Crystal record: Rh6SiAs (P4/mmm)

Rh6SiAs was built from Co6SiAs (P4/mmm; itself made from Ni6GeSi by substitution) by replacing Co by Rh.

How was it computed?
VASP relaxed the cell in PBEsol, with PBE PAW potentials (Si, As, Rh_pv), a 450 eV cutoff, Gaussian smearing of 0.1 eV. That geometry also served for SCAN (VASP). A copy was also relaxed with the machine-learned potential MACE-MPA-0.

Computing times, on virtual CPUs of a shared server
Method | k-points | One run
PBEsol (VASP) | 11×11×5 | 74 s on 2 CPUs
SCAN (VASP) | 11×11×5 | 4.6 min on 4 CPUs
MACE-MPA-0 | n/a | under 1 s on 1 CPU
One run is the wall time to compute the 8-atom cell from scratch, at fixed geometry with those k-points, plus any analysis of its bands, orbitals and charges, which differs between methods.

A machine-learned potential finds that this structure, once disturbed, distorts and gains at least 123 meV per atom. The density of states is a broadened average over interpolated bands, and can be 20% or more from the value at the Fermi level itself.

What does the calculation predict?
Property | PBEsol | MACE-MPA-0 | SCAN
Formation energy (eV/atom) | −0.291 | −0.251 | n/a
Volume per atom (Å³) | 13.44 | 14.00 | n/a
Bulk modulus (GPa) | n/a | 248 | n/a
Density of states at E_F (states/eV per atom) | 0.79 | n/a | 0.68

It has no band gap in PBEsol, and the states at the Fermi level are mainly Rh d.

What is known of its stability?
At 0 K, MACE-MPA-0 finds a vibration that is very soft or unstable.

Where are the atoms?
data_Rh6SiAs
_symmetry_space_group_name_H-M 'P4/mmm'
_symmetry_Int_Tables_number 123
_cell_length_a 3.767
_cell_length_b 3.767
_cell_length_c 7.58
_cell_angle_alpha 90
_cell_angle_beta 90
_cell_angle_gamma 90
loop_
_atom_site_label
_atom_site_fract_x
_atom_site_fract_y
_atom_site_fract_z
Si1 0 0 0.5
Rh1 0.5 0.5 0
Rh2 0.5 0.5 0.5
Rh3 0 0.5 0.257
As1 0 0 0